Relaxed structures from a DFT study of Cu on Hf's site in HfO2 (P42/nmc)

They can include metastable forms and reference structures, such as a clean host or a free molecule. Learned potentials proposed many of the starting structures, and made any amorphous part.

A periodic cell (CuHf19O40, charge -3), relaxed in r2SCAN:
60
Lattice="3.5764 7.1528 -5.2019 3.5764 7.1528 5.2019 7.1528 -3.5764 -5.2019" pbc="T T T"
O 9.796 2.431 -8.173
O 8.146 4.505 -7.498
Hf 6.335 4.485 -6.477
Hf 9.896 4.554 -6.436
O 6.475 2.674 -5.607
O 9.65 2.712 -5.604
O 6.303 6.302 -5.474
O 9.786 6.364 -5.509
O 13.501 9.768 -5.523
O 8.025 8.13 -4.981
O 8.097 0.851 -4.859
O 4.626 4.424 -4.879
O 11.507 8.088 -4.891
O 8.023 4.547 -4.846
Hf 8.06 -0.953 -3.905
Hf 4.348 2.672 -3.865
Hf 8.03 2.702 -3.919
Hf 4.461 6.248 -3.89
Hf 11.562 6.291 -3.905
Hf 8.001 6.388 -3.913
Hf 8.022 9.87 -3.883
Hf 11.604 9.857 -3.907
O 6.2 2.581 -2.984
O 9.861 2.737 -2.972
O 9.843 10.052 -2.952
O 6.289 -0.755 -2.894
O 6.256 6.033 -2.935
O 9.767 6.074 -2.905
O 6.245 10.048 -2.926
O 2.585 2.673 -2.824
O 8.156 8.088 -2.482
O 4.343 7.973 -2.441
O 4.41 0.929 -2.327
O 4.414 4.367 -2.255
O 11.49 7.973 -2.31
O 8.077 11.702 -2.255
O 8.066 1.041 -2.242
O 7.99 4.257 -2.212
Hf 6.246 1.012 -1.362
Hf 2.666 0.919 -1.275
Hf 9.805 4.394 -1.349
Hf 2.57 4.487 -1.287
Hf 6.198 4.598 -1.299
Hf 9.72 8.011 -1.255
Hf 6.275 11.533 -1.304
Cu 6.029 8.085 -1.191
O 2.657 2.679 -0.271
O 6.222 2.778 -0.319
O 9.896 6.204 -0.322
O 6.314 6.235 -0.15
O 6.238 9.9 -0.14
O 0.936 0.862 0.265
O 4.365 4.538 0.313
O 8.205 4.466 0.329
O 8.286 8.075 0.345
O 4.214 8.054 0.379
Hf 4.547 6.291 1.349
Hf 8.063 6.287 1.283
O 6.319 6.233 2.372
O 4.498 7.973 2.91

A periodic cell (CuHf19O40, charge -1), relaxed in r2SCAN:
60
Lattice="3.5764 7.1528 -5.2019 3.5764 7.1528 5.2019 7.1528 -3.5764 -5.2019" pbc="T T T"
O 9.888 2.723 -8.144
O 8.075 4.486 -7.528
Hf 6.292 4.394 -6.531
Hf 9.839 4.483 -6.394
O 9.626 2.608 -5.595
O 13.552 9.76 -5.551
O 6.321 2.668 -5.515
O 9.751 6.35 -5.454
O 6.223 6.11 -5.382
O 4.389 4.305 -4.976
O 11.715 7.999 -4.963
O 7.924 0.813 -4.917
O 8.098 4.484 -4.875
O 7.855 8.033 -4.807
Hf 8.08 2.597 -3.982
Hf 4.464 6.092 -3.985
Hf 8 -0.953 -3.891
Hf 4.541 2.546 -3.896
Hf 11.6 6.191 -3.941
Hf 11.641 9.732 -3.863
Hf 8.049 9.86 -3.945
Hf 8.044 6.244 -3.826
O 2.682 2.901 -3.103
O 6.265 10.144 -3.067
O 9.834 2.812 -2.954
O 6.215 -0.798 -2.863
O 6.315 2.719 -2.909
O 9.845 6.354 -2.862
O 9.828 9.957 -2.941
O 6.201 6.512 -2.803
O 4.556 4.558 -2.362
O 8.066 0.986 -2.322
O 7.997 4.665 -2.269
O 11.59 8.158 -2.317
O 8.088 11.741 -2.334
O 4.427 1.126 -2.196
O 8.045 8.179 -2.215
O 4.456 8.348 -2.173
Cu 6.234 8.096 -1.737
Hf 6.282 0.915 -1.38
Hf 2.709 4.44 -1.412
Hf 9.824 4.351 -1.362
Hf 6.285 11.444 -1.327
Hf 2.687 0.789 -1.155
Hf 6.25 4.508 -1.202
Hf 9.822 7.923 -1.196
O 6.232 9.554 -0.498
O 2.639 2.691 -0.425
O 6.193 2.652 -0.283
O 9.907 6.084 -0.278
O 6.291 6.16 -0.051
O 4.404 4.501 0.236
O 8.109 4.333 0.261
O 1.03 0.818 0.387
O 8.369 7.932 0.433
O 4.139 7.976 0.412
Hf 8.028 6.119 1.259
Hf 4.591 6.245 1.354
O 6.341 6.343 2.457
O 4.53 8.119 2.938

A periodic cell (CuHf19O40, charge -1, atomic moments summing to 1.9 μB), relaxed in r2SCAN:
60
Lattice="3.5764 7.1528 -5.2019 3.5764 7.1528 5.2019 7.1528 -3.5764 -5.2019" pbc="T T T"
O 9.888 2.743 -8.083
O 8.05 4.42 -7.484
Hf 9.984 4.482 -6.578
Hf 6.311 4.481 -6.434
O 6.255 2.66 -5.506
O 9.813 2.722 -5.493
O 9.909 6.239 -5.526
O 6.228 6.314 -5.511
O 13.441 9.818 -5.484
O 8.082 0.893 -4.896
O 4.495 4.477 -4.912
O 7.979 4.496 -4.88
O 8.072 8.024 -4.917
O 11.589 8.086 -4.89
Hf 11.603 6.281 -3.952
Hf 8.115 -0.87 -3.869
Hf 4.452 2.717 -3.895
Hf 8.056 2.697 -3.905
Hf 4.489 6.298 -3.945
Hf 7.979 6.263 -3.854
Hf 8.038 9.819 -3.936
Hf 11.632 9.838 -3.845
O 6.209 5.923 -2.988
O 6.308 10.161 -2.995
O 6.294 -1.03 -2.927
O 2.644 2.555 -2.937
O 9.841 2.628 -2.909
O 6.263 2.724 -2.912
O 9.807 6.367 -2.924
O 9.797 9.742 -2.897
O 4.536 0.888 -2.329
O 7.999 0.907 -2.29
O 4.373 4.325 -2.284
O 8.098 4.442 -2.284
O 7.861 8.018 -2.305
O 4.67 8.058 -2.303
O 11.635 8.068 -2.298
O 8.149 11.726 -2.298
Hf 2.696 0.906 -1.399
Hf 6.222 4.48 -1.371
Hf 9.708 8.051 -1.372
Hf 6.3 11.613 -1.377
Hf 6.268 0.923 -1.248
Hf 2.637 4.495 -1.235
Hf 9.835 4.451 -1.248
Cu 6.263 8.046 -0.977
O 2.692 2.651 -0.321
O 6.231 2.702 -0.286
O 6.284 6.198 -0.291
O 9.764 6.286 -0.323
O 6.229 9.896 -0.304
O 0.845 0.937 0.296
O 8.084 4.436 0.317
O 4.444 4.478 0.289
O 4.485 8.029 0.281
O 8.024 8.064 0.278
Hf 4.508 6.229 1.32
Hf 8.077 6.244 1.254
O 6.31 6.338 2.289
O 4.424 8.025 2.889

A periodic cell (CuHf19O40, charge +1), relaxed in r2SCAN:
60
Lattice="3.5764 7.1528 -5.2019 3.5764 7.1528 5.2019 7.1528 -3.5764 -5.2019" pbc="T T T"
O 9.913 2.916 -8.06
O 9.94 5.963 -8.073
O 7.94 4.481 -7.578
Hf 6.187 4.471 -6.515
Hf 9.63 4.504 -6.472
O 6.261 2.68 -5.537
O 9.866 2.699 -5.458
O 6.216 6.263 -5.531
O 9.887 6.306 -5.461
O 13.473 9.809 -5.518
O 8.079 0.984 -5.024
O 4.477 4.424 -5.033
O 8.079 4.517 -4.98
O 8.01 8.062 -5.033
O 11.734 8.06 -4.997
Hf 8.027 -0.764 -4.025
Hf 4.446 6.168 -4.023
Hf 4.446 2.711 -3.942
Hf 8.022 2.725 -3.934
Hf 11.606 6.387 -3.868
Hf 7.968 9.757 -3.879
Hf 11.657 9.867 -3.943
Hf 7.977 6.346 -3.848
O 6.175 6.081 -2.956
O 6.179 10.024 -2.965
O 2.676 2.53 -2.931
O 9.79 2.575 -2.892
O 6.229 2.811 -2.94
O 9.833 6.331 -2.883
O 9.833 9.796 -2.95
O 8.015 8.062 -2.471
O 4.56 0.806 -2.41
O 7.918 0.912 -2.417
O 4.355 4.426 -2.422
O 11.69 8.074 -2.425
O 8.043 11.626 -2.399
O 8.084 4.494 -2.346
Hf 2.701 0.887 -1.388
Hf 6.203 4.496 -1.437
Hf 9.77 8.078 -1.447
Hf 6.17 11.572 -1.416
Hf 6.246 0.927 -1.266
Hf 2.67 4.507 -1.265
Hf 9.811 4.485 -1.257
O 4.659 8.001 -1.023
Cu 6.483 8.012 -0.703
O 2.638 2.689 -0.345
O 6.378 2.704 -0.335
O 6.399 6.212 -0.261
O 9.885 6.323 -0.297
O 6.329 9.81 -0.288
O 4.507 4.426 0.194
O 8.091 8.031 0.203
O 8.19 4.465 0.271
O 4.391 8.028 0.445
O 0.924 0.907 0.475
Hf 4.431 6.089 1.346
Hf 8.083 6.196 1.312
O 6.25 6.293 2.284
O 4.42 8.011 2.923

A periodic cell (CuHf19O40, charge +1, atomic moments summing to 1.9 μB), relaxed in r2SCAN:
60
Lattice="3.5764 7.1528 -5.2019 3.5764 7.1528 5.2019 7.1528 -3.5764 -5.2019" pbc="T T T"
O 9.907 2.896 -8.049
O 7.902 4.431 -7.582
Hf 6.167 4.503 -6.494
Hf 9.628 4.508 -6.502
O 6.313 2.71 -5.544
O 6.249 6.282 -5.524
O 9.902 6.287 -5.496
O 13.504 9.76 -5.507
O 9.847 2.726 -5.434
O 8.038 0.979 -5.03
O 4.546 4.431 -5.001
O 8.078 4.534 -4.971
O 11.687 8.068 -5.005
O 8.029 8.081 -4.921
Hf 7.998 -0.787 -4.044
Hf 4.441 6.165 -4.005
Hf 4.435 2.703 -3.94
Hf 7.993 2.729 -3.936
Hf 7.957 6.31 -3.87
Hf 11.589 6.374 -3.896
Hf 7.95 9.835 -3.893
Hf 11.624 9.847 -3.913
O 2.67 2.51 -2.953
O 9.788 9.684 -2.952
O 6.157 10.021 -2.985
O 6.338 -1.221 -2.918
O 9.771 2.602 -2.878
O 6.22 2.783 -2.921
O 6.17 6.097 -2.945
O 9.798 6.466 -2.941
O 7.9 0.899 -2.418
O 4.358 4.431 -2.405
O 11.721 8.073 -2.425
O 8.031 11.619 -2.399
O 4.531 0.775 -2.327
O 8.082 4.51 -2.347
O 7.912 8.068 -2.286
Hf 2.663 0.91 -1.383
Hf 6.202 4.521 -1.421
Hf 9.83 8.07 -1.383
Hf 6.146 11.539 -1.414
Hf 2.68 4.544 -1.264
Hf 6.242 0.955 -1.24
Hf 9.799 4.412 -1.248
O 4.629 7.992 -1.139
Cu 6.601 8.011 -0.854
O 2.648 2.709 -0.363
O 9.953 6.267 -0.365
O 6.351 2.746 -0.314
O 6.457 6.18 -0.251
O 6.377 9.844 -0.302
O 4.472 4.466 0.206
O 8.248 4.434 0.294
O 4.529 8.031 0.343
O 8.212 8.018 0.293
O 0.957 0.888 0.433
Hf 8.035 6.182 1.312
Hf 4.404 6.145 1.35
O 6.22 6.29 2.298
O 4.388 8.038 2.859

A periodic cell (CuHf19O40, charge +3, atomic moments summing to 1.8 μB), relaxed in r2SCAN:
60
Lattice="3.5764 7.1528 -5.2019 3.5764 7.1528 5.2019 7.1528 -3.5764 -5.2019" pbc="T T T"
O 9.743 2.675 -8.071
O 7.951 4.442 -7.603
Hf 9.724 4.461 -6.602
Hf 6.236 4.428 -6.521
O 10.185 2.815 -5.471
O 6.07 6.177 -5.547
O 13.411 9.947 -5.483
O 6.284 2.765 -5.371
O 9.974 6.157 -5.326
O 8.115 4.459 -5.005
O 8.21 1 -4.911
O 8.038 7.95 -4.913
O 11.843 7.981 -4.928
Hf 4.325 6.227 -3.996
Hf 8.082 -0.806 -3.915
Hf 8.127 6.189 -3.897
Hf 7.967 9.746 -3.897
Hf 11.548 9.86 -3.924
Hf 4.551 2.71 -3.769
Hf 8.011 2.727 -3.848
Hf 11.541 6.487 -3.593
O 6.246 6.304 -3.036
O 9.828 2.605 -2.877
O 2.709 2.716 -2.877
O 6.28 -0.978 -2.79
O 6.287 2.787 -2.776
O 9.752 9.741 -2.818
O 6.252 10.036 -2.842
O 9.749 6.386 -2.704
O 8.078 4.512 -2.361
O 4.503 4.551 -2.371
O 4.44 7.892 -2.355
O 8.105 11.756 -2.408
O 4.521 0.902 -2.261
O 7.956 0.931 -2.333
O 7.94 8.034 -2.293
O 11.603 8.061 -2.242
Cu 6.184 7.659 -1.839
Hf 6.237 11.79 -1.425
Hf 2.638 0.866 -1.329
Hf 6.285 4.372 -1.267
Hf 2.739 4.52 -1.273
Hf 6.268 0.784 -1.221
Hf 9.835 4.596 -1.238
Hf 9.695 8.129 -1.211
O 5.953 8.919 -0.484
O 6.233 6.276 -0.401
O 2.721 2.675 -0.274
O 6.361 2.576 -0.219
O 9.875 6.336 -0.166
O 4.575 4.38 0.247
O 7.698 11.443 0.183
O 0.902 0.944 0.268
O 7.978 4.529 0.258
O 5.034 8.428 0.323
O 8.201 8.14 0.365
Hf 4.495 6.128 1.299
Hf 8.09 6.349 1.291
O 6.283 6.433 2.222
O 4.391 8.124 2.803

A periodic cell (CuHf19O40, charge +3, atomic moments summing to 3.6 μB), relaxed in r2SCAN:
60
Lattice="3.5764 7.1528 -5.2019 3.5764 7.1528 5.2019 7.1528 -3.5764 -5.2019" pbc="T T T"
O 9.74 2.697 -8.073
O 7.975 4.497 -7.615
Hf 9.745 4.466 -6.598
Hf 6.262 4.423 -6.522
O 6.093 6.192 -5.575
O 10.205 2.825 -5.476
O 13.366 9.963 -5.471
O 6.267 2.744 -5.399
O 9.971 6.148 -5.309
O 8.111 4.447 -5.031
O 8.269 1.023 -4.898
O 8.058 7.96 -4.93
O 11.809 7.989 -4.918
Hf 4.358 6.217 -3.978
Hf 11.565 9.901 -3.972
Hf 8.122 -0.778 -3.937
Hf 8.088 6.186 -3.922
Hf 7.965 9.749 -3.884
Hf 4.52 2.699 -3.801
Hf 8.024 2.736 -3.831
Hf 11.517 6.482 -3.582
O 6.261 6.096 -3.039
O 9.853 2.584 -2.888
O 2.696 2.664 -2.879
O 6.35 -0.98 -2.753
O 6.261 2.821 -2.832
O 9.783 9.764 -2.849
O 6.252 10.082 -2.823
O 9.705 6.402 -2.695
O 8.123 4.449 -2.361
O 4.447 4.508 -2.362
O 4.483 7.829 -2.355
O 7.903 8.086 -2.358
O 8.133 11.764 -2.396
O 4.563 0.884 -2.272
O 7.954 0.985 -2.334
O 11.599 8.04 -2.219
Cu 6.202 7.545 -1.746
Hf 2.65 0.876 -1.357
Hf 6.249 11.801 -1.434
Hf 6.274 4.359 -1.348
Hf 2.719 4.526 -1.25
Hf 9.656 8.134 -1.258
Hf 6.3 0.777 -1.185
Hf 9.834 4.621 -1.202
O 6.076 6.266 -0.451
O 5.901 8.92 -0.395
O 6.389 2.599 -0.26
O 2.713 2.668 -0.258
O 9.911 6.377 -0.141
O 7.953 4.617 0.24
O 7.691 11.455 0.185
O 0.9 0.939 0.308
O 4.567 4.378 0.25
O 8.156 8.112 0.327
O 4.966 8.395 0.384
Hf 4.507 6.127 1.299
Hf 8.167 6.371 1.37
O 6.299 6.482 2.187
O 4.372 8.142 2.852

A periodic cell (CuHf19O40, charge -2, atomic moments summing to 1 μB), relaxed in r2SCAN:
60
Lattice="3.5764 7.1528 -5.2019 3.5764 7.1528 5.2019 7.1528 -3.5764 -5.2019" pbc="T T T"
O 9.873 2.699 -8.142
O 8.124 4.541 -7.528
Hf 6.328 4.418 -6.533
Hf 9.888 4.473 -6.432
O 9.611 2.636 -5.596
O 6.334 2.66 -5.576
O 9.794 6.329 -5.496
O 13.511 9.749 -5.542
O 6.219 6.157 -5.416
O 7.972 0.816 -4.897
O 4.434 4.345 -4.913
O 8.045 4.495 -4.885
O 7.913 8.017 -4.862
O 11.668 8.011 -4.933
Hf 8.066 2.623 -3.968
Hf 11.611 6.177 -3.965
Hf 8.036 -0.979 -3.882
Hf 4.448 2.557 -3.904
Hf 4.491 6.122 -3.93
Hf 8.054 9.823 -3.929
Hf 11.656 9.757 -3.883
Hf 8.045 6.243 -3.834
O 6.266 2.71 -2.962
O 9.842 2.837 -2.98
O 2.634 2.883 -2.988
O 6.277 10.126 -3.006
O 9.848 10.106 -3.006
O 6.232 -0.712 -2.905
O 9.856 6.272 -2.876
O 6.241 6.326 -2.82
O 8.081 1.041 -2.284
O 4.486 4.535 -2.295
O 8.017 4.566 -2.278
O 8.128 8.176 -2.313
O 11.546 8.188 -2.309
O 4.438 8.262 -2.266
O 8.074 11.785 -2.265
O 4.411 1.119 -2.228
Cu 6.271 8.044 -1.626
Hf 6.27 0.924 -1.392
Hf 9.833 4.337 -1.362
Hf 2.648 4.436 -1.348
Hf 6.238 4.528 -1.254
Hf 6.285 11.436 -1.274
Hf 2.683 0.798 -1.185
Hf 9.808 7.917 -1.206
O 2.628 2.665 -0.354
O 6.175 2.674 -0.324
O 9.903 6.094 -0.286
O 6.245 9.628 -0.347
O 6.286 6.157 -0.081
O 0.992 0.81 0.347
O 8.127 4.356 0.258
O 4.36 4.495 0.286
O 4.175 7.963 0.388
O 8.332 7.95 0.401
Hf 8.045 6.133 1.25
Hf 4.585 6.229 1.364
O 6.352 6.329 2.427
O 4.537 8.084 2.922

A periodic cell (CuHf19O40, atomic moments summing to 0.9 μB), relaxed in r2SCAN:
60
Lattice="3.5764 7.1528 -5.2019 3.5764 7.1528 5.2019 7.1528 -3.5764 -5.2019" pbc="T T T"
O 9.894 2.739 -8.108
O 8.047 4.481 -7.505
Hf 6.235 4.406 -6.583
Hf 9.818 4.478 -6.376
O 9.775 2.582 -5.522
O 6.323 2.702 -5.507
O 9.754 6.358 -5.452
O 13.477 9.81 -5.508
O 6.235 6.111 -5.424
O 4.365 4.344 -4.996
O 11.74 8.007 -4.956
O 7.953 0.827 -4.925
O 8.158 4.462 -4.864
O 7.889 8.027 -4.855
Hf 8.07 2.608 -3.968
Hf 4.465 6.124 -3.981
Hf 8.089 9.835 -3.961
Hf 7.945 -0.95 -3.888
Hf 4.549 2.575 -3.925
Hf 8.066 6.245 -3.863
Hf 11.595 6.23 -3.901
Hf 11.667 9.771 -3.88
O 2.709 2.873 -3.085
O 6.262 9.898 -2.996
O 6.188 -0.847 -2.863
O 6.315 2.664 -2.897
O 9.817 2.771 -2.899
O 6.216 6.541 -2.863
O 9.845 9.892 -2.933
O 9.835 6.376 -2.844
O 4.582 4.558 -2.389
O 8.019 11.636 -2.382
O 8.069 0.875 -2.348
O 4.41 1.002 -2.271
O 7.998 4.651 -2.286
O 11.631 8.142 -2.325
O 8.063 8.167 -2.244
O 4.438 8.322 -2.172
Cu 6.248 8.133 -1.759
Hf 6.261 0.902 -1.389
Hf 2.738 4.441 -1.426
Hf 9.825 4.397 -1.358
Hf 6.261 11.479 -1.296
Hf 2.676 0.807 -1.17
Hf 6.267 4.527 -1.199
Hf 9.851 7.953 -1.202
O 6.269 9.568 -0.477
O 2.718 2.711 -0.4
O 6.214 2.635 -0.301
O 9.915 6.108 -0.264
O 6.263 6.333 -0.2
O 4.529 4.489 0.231
O 7.988 4.417 0.29
O 1.032 0.833 0.374
O 4.128 8.036 0.428
O 8.386 7.963 0.395
Hf 7.975 6.207 1.294
Hf 4.474 6.257 1.279
O 6.231 6.288 2.383
O 4.509 8.165 2.953

A periodic cell (CuHf19O40, charge +2, atomic moments summing to 0.9 μB), relaxed in r2SCAN:
60
Lattice="3.5764 7.1528 -5.2019 3.5764 7.1528 5.2019 7.1528 -3.5764 -5.2019" pbc="T T T"
O 9.937 5.917 -8.078
O 9.906 2.898 -8.03
O 7.903 4.438 -7.58
Hf 6.167 4.512 -6.498
Hf 9.62 4.489 -6.504
O 6.242 2.718 -5.52
O 6.227 6.294 -5.534
O 13.445 9.798 -5.491
O 9.89 2.731 -5.414
O 9.92 6.246 -5.443
O 8.037 0.999 -5.045
O 4.477 4.471 -5.029
O 8.057 4.516 -4.989
O 11.745 8.008 -5.005
O 8.038 8.061 -4.92
Hf 8.002 -0.763 -4.037
Hf 4.447 2.754 -3.952
Hf 4.427 6.196 -4.017
Hf 7.993 2.731 -3.918
Hf 7.937 6.285 -3.864
Hf 7.958 9.837 -3.913
Hf 11.628 9.821 -3.947
Hf 11.54 6.355 -3.84
O 2.669 2.473 -3.001
O 6.153 6.077 -2.954
O 9.794 9.668 -2.951
O 6.164 10.048 -3.009
O 9.763 2.559 -2.859
O 6.223 2.824 -2.924
O 9.766 6.462 -2.878
O 7.882 0.897 -2.428
O 4.347 4.408 -2.422
O 8.094 4.502 -2.361
O 11.719 8.06 -2.421
O 8.043 11.62 -2.416
O 4.562 0.757 -2.343
O 7.913 8.081 -2.309
Hf 2.677 0.917 -1.417
Hf 6.207 4.48 -1.439
Hf 9.833 8.094 -1.378
Hf 6.148 11.567 -1.437
Hf 2.687 4.558 -1.269
Hf 6.246 0.894 -1.22
Hf 9.788 4.459 -1.217
O 4.713 7.996 -1.083
Cu 6.588 8.014 -0.775
O 2.672 2.717 -0.383
O 6.478 9.807 -0.388
O 6.387 2.692 -0.323
O 6.533 6.224 -0.321
O 9.877 6.305 -0.288
O 4.551 4.479 0.186
O 8.175 4.438 0.287
O 8.136 8.033 0.263
O 0.916 0.916 0.417
O 4.566 8.027 0.384
Hf 8.068 6.179 1.324
Hf 4.385 6.129 1.37
O 6.223 6.307 2.266
O 4.363 8.05 2.868

A periodic cell (CuHf19O40, charge +5), relaxed in r2SCAN:
60
Lattice="3.5764 7.1528 -5.2019 3.5764 7.1528 5.2019 7.1528 -3.5764 -5.2019" pbc="T T T"
O 9.742 2.719 -8.003
O 7.948 4.527 -7.597
Hf 9.732 4.441 -6.569
Hf 6.18 4.393 -6.511
O 5.894 6.223 -5.628
O 10.061 2.8 -5.358
O 13.336 9.985 -5.428
O 6.13 2.665 -5.307
O 9.976 6.12 -5.27
O 8.139 0.973 -4.962
O 7.982 4.459 -5.043
O 8.069 7.919 -5.049
O 11.882 7.938 -4.941
Hf 4.284 6.331 -4.007
Hf 8.043 9.709 -3.952
Hf 8.057 2.741 -3.874
Hf 8.25 6.198 -3.887
Hf 11.574 9.823 -3.916
Hf 8.077 -0.802 -3.85
Hf 4.606 2.857 -3.682
Hf 11.63 6.372 -3.65
O 6.26 6.635 -3.464
O 2.757 2.734 -2.778
O 9.794 2.655 -2.783
O 6.266 9.602 -2.793
O 9.806 9.799 -2.765
O 6.294 -1.006 -2.737
O 6.376 2.735 -2.7
O 9.883 6.366 -2.667
O 4.58 0.883 -2.406
O 4.573 4.582 -2.409
O 8.068 4.604 -2.415
O 8.083 7.965 -2.385
O 7.999 11.649 -2.42
O 8.06 0.799 -2.346
O 4.452 7.83 -2.312
O 11.679 8.076 -2.313
Cu 6.268 7.792 -2.009
Hf 2.711 0.907 -1.374
Hf 9.906 8.141 -1.302
Hf 6.233 11.855 -1.317
Hf 6.293 0.751 -1.242
Hf 6.333 4.338 -1.242
Hf 2.798 4.527 -1.246
Hf 9.812 4.689 -1.196
O 6.346 6.334 -0.876
O 2.771 2.694 -0.216
O 6.26 8.73 -0.245
O 6.342 2.51 -0.144
O 9.594 6.512 -0.096
O 4.63 4.443 0.232
O 7.699 11.501 0.21
O 0.69 1.065 0.279
O 7.913 4.519 0.253
O 5.093 8.243 0.429
O 7.481 8.309 0.383
Hf 4.425 6.153 1.382
Hf 8.079 6.236 1.399
O 6.241 6.371 2.219
O 4.409 8.113 2.872

A periodic cell (CuHf19O40, charge +4, atomic moments summing to 0.9 μB), relaxed in r2SCAN:
60
Lattice="3.5764 7.1528 -5.2019 3.5764 7.1528 5.2019 7.1528 -3.5764 -5.2019" pbc="T T T"
O 9.729 2.753 -8.072
O 7.931 4.613 -7.557
Hf 9.74 4.424 -6.605
Hf 6.199 4.442 -6.473
Hf 9.883 7.837 -6.432
O 5.926 6.257 -5.595
O 10.123 2.765 -5.463
O 13.353 9.957 -5.515
O 6.101 2.663 -5.37
O 9.953 6.095 -5.282
O 8.144 0.991 -5.008
O 7.997 4.442 -5.003
O 8.056 7.926 -5.006
O 11.904 7.874 -5.002
Hf 4.307 6.347 -4.009
Hf 11.606 9.731 -4.001
Hf 8.081 2.716 -3.864
Hf 8.198 6.19 -3.878
Hf 7.977 9.701 -3.868
Hf 8.136 -0.738 -3.847
Hf 4.591 2.895 -3.73
Hf 11.605 6.357 -3.634
O 6.256 6.442 -3.207
O 9.888 2.619 -2.918
O 2.764 2.753 -2.796
O 6.353 2.86 -2.809
O 9.819 9.754 -2.849
O 6.273 10.016 -2.775
O 6.335 -1 -2.745
O 9.835 6.392 -2.697
O 8.137 11.722 -2.454
O 4.628 0.904 -2.407
O 7.984 0.967 -2.394
O 4.538 4.581 -2.389
O 11.676 8.067 -2.355
O 8.104 4.585 -2.346
O 4.493 7.864 -2.269
O 8.003 8.015 -2.328
Cu 6.244 7.575 -1.822
Hf 6.289 11.825 -1.466
Hf 2.749 0.873 -1.408
Hf 9.872 8.159 -1.362
Hf 2.774 4.465 -1.263
Hf 6.343 4.286 -1.246
Hf 9.824 4.709 -1.148
O 6.221 6.179 -0.438
O 6.232 8.673 -0.264
O 6.409 2.488 -0.247
O 2.679 2.631 -0.205
O 9.535 6.551 -0.12
O 4.563 4.309 0.206
O 7.723 11.528 0.161
O 7.962 4.471 0.292
O 0.604 1.076 0.397
O 7.452 8.319 0.406
O 5.043 8.242 0.453
Hf 4.544 6.093 1.211
Hf 8.063 6.225 1.387
O 6.25 6.488 2.234
O 4.424 8.239 2.971

A periodic cell (CuHf19O40, charge +7, atomic moments summing to 1.7 μB), relaxed in r2SCAN:
60
Lattice="3.5764 7.1528 -5.2019 3.5764 7.1528 5.2019 7.1528 -3.5764 -5.2019" pbc="T T T"
O 9.7 2.692 -7.877
O 9.963 6.107 -7.821
O 8.003 4.487 -7.615
Hf 6.218 4.33 -6.54
Hf 9.77 4.412 -6.515
Hf 9.949 7.865 -6.406
O 5.966 6.268 -5.552
O 6.059 2.657 -5.314
O 13.239 9.981 -5.336
O 10.1 2.81 -5.235
O 9.993 6.089 -5.175
O 8.001 4.435 -5.091
O 8.04 7.913 -5.115
O 8.145 1.058 -5.039
O 11.828 7.884 -4.999
O 6.199 6.212 -4.096
Hf 8.043 9.727 -3.987
Hf 8.037 -0.704 -3.95
Hf 8.304 6.185 -3.894
Hf 4.138 6.309 -3.944
Hf 11.553 9.851 -3.912
Hf 8.081 2.765 -3.839
Hf 4.588 -0.959 -3.666
Hf 4.631 2.884 -3.699
Hf 11.626 6.374 -3.604
O 2.781 2.655 -2.818
O 6.208 9.701 -2.806
O 9.78 2.73 -2.658
O 6.383 2.808 -2.697
O 9.801 9.85 -2.748
O 9.888 6.358 -2.583
O 4.675 0.897 -2.464
O 8.066 8.006 -2.515
O 8.035 0.887 -2.433
O 4.544 4.566 -2.393
O 8.049 4.669 -2.412
O 11.668 8.062 -2.364
O 7.984 11.665 -2.378
O 4.509 7.639 -2.255
Cu 6.278 7.983 -2.176
Hf 2.83 1.01 -1.446
O 6.266 6.413 -1.294
Hf 9.897 8.146 -1.329
Hf 6.192 11.847 -1.293
Hf 6.322 4.292 -1.239
Hf 2.801 4.609 -1.192
Hf 9.815 4.68 -1.155
O 2.76 2.737 -0.209
O 6.34 2.494 -0.119
O 6.257 8.678 -0.117
O 9.628 6.571 -0.006
O 4.685 4.502 0.248
O 7.844 4.603 0.24
O 7.652 11.524 0.222
O 0.611 1.062 0.36
O 5.121 8.138 0.44
O 7.438 8.169 0.356
Hf 4.423 6.156 1.538
O 6.288 6.338 2.379
O 4.438 8.107 2.913

A periodic cell (CuHf19O40, charge +6, atomic moments summing to 0.8 μB), relaxed in r2SCAN:
60
Lattice="3.5764 7.1528 -5.2019 3.5764 7.1528 5.2019 7.1528 -3.5764 -5.2019" pbc="T T T"
O 9.702 2.691 -7.914
O 9.915 6.14 -7.88
O 8.006 4.505 -7.615
Hf 6.242 4.329 -6.554
Hf 9.788 4.412 -6.547
Hf 9.931 7.868 -6.422
O 5.978 6.247 -5.578
O 13.262 9.98 -5.36
O 6.103 2.65 -5.33
O 10.067 2.793 -5.281
O 9.978 6.102 -5.231
O 8.01 4.435 -5.085
O 8.032 7.916 -5.083
O 8.134 0.998 -4.996
O 11.833 7.917 -4.972
O 6.203 6.191 -4.107
Hf 8.049 9.731 -3.981
Hf 8.058 -0.773 -3.897
Hf 8.071 2.744 -3.873
Hf 8.313 6.188 -3.909
Hf 4.15 6.308 -3.949
Hf 11.552 9.84 -3.915
Hf 4.605 2.842 -3.727
Hf 11.659 6.324 -3.66
O 2.773 2.687 -2.765
O 6.253 9.717 -2.796
O 9.803 9.847 -2.757
O 9.772 2.729 -2.697
O 6.374 2.783 -2.716
O 9.916 6.33 -2.64
O 8.083 7.976 -2.505
O 4.657 0.902 -2.412
O 8.046 0.86 -2.396
O 4.544 4.58 -2.378
O 8.028 4.677 -2.401
O 8.004 11.7 -2.36
O 4.488 7.765 -2.333
O 11.669 8.053 -2.338
Cu 6.284 7.989 -2.147
Hf 2.816 1 -1.417
Hf 6.306 4.277 -1.252
O 6.325 6.403 -1.287
Hf 9.891 8.117 -1.34
Hf 6.214 11.845 -1.306
Hf 2.776 4.579 -1.213
Hf 9.82 4.683 -1.176
O 2.784 2.733 -0.196
O 6.324 2.488 -0.129
O 9.615 6.528 -0.059
O 6.225 8.725 -0.126
O 7.838 4.575 0.241
O 7.649 11.523 0.236
O 0.637 1.046 0.327
O 4.71 4.514 0.258
O 7.468 8.242 0.434
O 5.037 8.127 0.464
Hf 4.425 6.195 1.503
Hf 8.128 6.235 1.479
O 6.282 6.356 2.354
O 4.444 8.089 2.944
